Crystal record: In2CdTe2 (P21/m)

In2CdTe2 was built from In2HgTe2 (P21/m) by replacing Hg by Cd.

Structure relaxed by PBEsol in the program GPAW. Also run on that structure: the hybrid HSE06 (VASP). Relaxed separately: the machine-learned potential PET-OMAD-S and r2SCAN (VASP).

Computing times, on virtual CPUs of a shared Intel Xeon server
Method | k-points | One run
PBEsol (GPAW) | 5×8×3 | 2.5 min on 4 CPUs
SCAN+rVV10 (VASP) | 5×8×3 | not given
r2SCAN (VASP) | 5×8×3 | not given
HSE06 (VASP) | 6×8×4 | not given
PET-OMAD-S | n/a | under 1 s on 1 CPU
One run is the wall time to compute the 10-atom cell from scratch, at fixed geometry with those k-points, plus any analysis of its bands, orbitals and charges, which differs between methods. HSE06 (VASP) takes its exact exchange from every second k-point along each axis.

HSE06 tends to make a metal's bands too wide and its moments too large, so a GGA is often nearer to measurement. The density of states is a broadened average over interpolated bands, and can be 20% or more from the value at the Fermi level itself.

The crystal is monoclinic (P21/m). Its primitive cell in extended XYZ format, in Å:
10
Lattice="6.4562 0 -0.1857 0 4.2425 0 -1.2719 0 10.8333" pbc="T T T"
In 4.366 3.182 4.14
In 0.819 1.061 6.507
In 4.088 3.182 8.49
In 1.097 1.061 2.158
Te 0.964 3.182 4.277
Te 4.221 1.061 6.37
Te 1.15 3.182 8.539
Te 4.034 1.061 2.109
Cd 1.001 3.182 0.152
Cd 4.184 1.061 10.496

At 0 K, PET-OMAD-S finds no imaginary vibration in a supercell of 80 atoms.

Property | Method and value
Formation energy (eV/atom) | PBEsol gives −0.152, PET-OMAD-S gives −0.168, r2SCAN gives −0.264
Volume per atom (Å³) | PBEsol gives 29.57, PET-OMAD-S gives 29.23, r2SCAN gives 31.35
Bulk modulus (GPa) | PET-OMAD-S gives 28
Density of states at E_F (states/eV per atom) | PBEsol gives 0.33, HSE06 gives 0.25, r2SCAN gives 0.33

It has no band gap in PBEsol, and the states at the Fermi level are mainly Te p and In s. It has none in HSE06 either.